Relaxed structures: MoSi2C3

One point defect at a time was put into MoSi2C3: Si-on-C antisite (next to 3 Mo and 1 Si); Si vacancy (site 2 of 2); Cu interstitial. The perfect cell has 24 atoms. Its lattice was held, and the atoms relaxed.

A neutral Si-on-C antisite (next to 3 Mo and 1 Si) in MoSi2C3 (P3m1), 24-atom cell, relaxed in PBE (Quantum ESPRESSO):
{"group": "P3m1", "cell": {"a": 6.217, "c": 8.096}, "sites": [["C", "1b", "1/3", "2/3", 0.6693], ["C", "1c", "2/3", "1/3", 0.3461], ["C", "3d", 0.1671, 0.3341, 0.3635], ["C", "3d", 0.3391, 0.1696, 0.6574], ["C", "3d", 0.5069, 0.0138, 0.968], ["Mo", "1c", "2/3", "1/3", 0.0804], ["Mo", "3d", 0.1963, 0.3925, 0.1118], ["Si", "1a", 0, 0, 0.7059], ["Si", "1a", 0, 0, 0.9833], ["Si", "1b", "1/3", "2/3", 0.4351], ["Si", "3d", 0.3382, 0.1691, 0.4221], ["Si", "3d", 0.5008, 0.0015, 0.7372]]}

A neutral Si vacancy (site 2 of 2) in MoSi2C3 (P3m1), 24-atom cell, relaxed in PBE (Quantum ESPRESSO):
{"group": "P3m1", "cell": {"a": 6.217, "c": 8.096}, "sites": [["C", "1a", 0, 0, 0.6813], ["C", "1b", "1/3", "2/3", 0.3565], ["C", "1c", "2/3", "1/3", 0.9768], ["C", "3d", 0.1721, 0.3441, 0.9805], ["C", "3d", 0.3695, 0.1848, 0.3333], ["C", "3d", 0.5005, 0.0009, 0.6658], ["Mo", "1b", "1/3", "2/3", 0.0939], ["Mo", "3d", 0.332, 0.166, 0.0964], ["Si", "1c", "2/3", "1/3", 0.7403], ["Si", "3d", 0.0048, 0.5024, 0.4284], ["Si", "3d", 0.1643, 0.3286, 0.7375]]}

A neutral Cu interstitial in MoSi2C3 (P3m1), 24-atom cell, relaxed in PBE (Quantum ESPRESSO):
{"group": "P3m1", "cell": {"a": 6.217, "c": 8.096}, "sites": [["C", "1a", 0, 0, 0.9655], ["C", "1b", "1/3", "2/3", 0.663], ["C", "1c", "2/3", "1/3", 0.3549], ["C", "3d", 0.1702, 0.3404, 0.3566], ["C", "3d", 0.334, 0.167, 0.6651], ["C", "3d", 0.5077, 0.0154, 0.9683], ["Cu", "1a", 0, 0, 0.2663], ["Mo", "1c", "2/3", "1/3", 0.0941], ["Mo", "3d", 0.175, 0.35, 0.079], ["Si", "1a", 0, 0, 0.7367], ["Si", "1b", "1/3", "2/3", 0.4263], ["Si", "3d", 0.0006, 0.5003, 0.7371], ["Si", "3d", 0.3465, 0.1733, 0.435]]}
